Relaxed structures: Nb7V

A uniaxial stress strained Nb7V along [010]. Positive strain is tensile. Indices refer to the conventional cell of the ordered crystal (P2/m). On the cubic axes of the simpler crystal in which V and Nb aren't told apart, [010] is of the type <110>. The atoms and the rest of the lattice relaxed, so that the only stress is the imposed one.

Nb7V (P2/m), +0.8% uniaxial strain along [010], relaxed in PBEsol (VASP):
{"group": "P2/m", "cell": {"a": 2.814, "b": 9.169, "c": 5.348, "beta": 100.22}, "sites": [["Nb", "1d", 0.5, 0, 0], ["Nb", "1e", 0.5, 0.5, 0], ["Nb", "1f", 0, 0.5, 0.5], ["Nb", "4o", 0.2527, 0.2417, 0.2536], ["V", "1c", 0, 0, 0.5]]}

Nb7V (P2/m), +1.6% uniaxial strain along [010], relaxed in PBEsol (VASP):
{"group": "P2/m", "cell": {"a": 2.799, "b": 9.242, "c": 5.342, "beta": 100.48}, "sites": [["Nb", "1d", 0.5, 0, 0], ["Nb", "1e", 0.5, 0.5, 0], ["Nb", "1f", 0, 0.5, 0.5], ["Nb", "4o", 0.2527, 0.2417, 0.2535], ["V", "1c", 0, 0, 0.5]]}

Nb7V (P2/m), +2.4% uniaxial strain along [010], relaxed in PBEsol (VASP):
{"group": "P2/m", "cell": {"a": 2.789, "b": 9.314, "c": 5.331, "beta": 101.05}, "sites": [["Nb", "1d", 0.5, 0, 0], ["Nb", "1e", 0.5, 0.5, 0], ["Nb", "1f", 0, 0.5, 0.5], ["Nb", "4o", 0.2524, 0.242, 0.2535], ["V", "1c", 0, 0, 0.5]]}

Nb7V (P2/m), +2.4% uniaxial strain along [010], other dimensions held, relaxed in PBEsol (VASP):
{"group": "P2/m", "cell": {"a": 2.829, "b": 9.314, "c": 5.354, "beta": 100.0}, "sites": [["Nb", "1d", 0.5, 0, 0], ["Nb", "1e", 0.5, 0.5, 0], ["Nb", "1f", 0, 0.5, 0.5], ["Nb", "4o", 0.2525, 0.2415, 0.2535], ["V", "1c", 0, 0, 0.5]]}
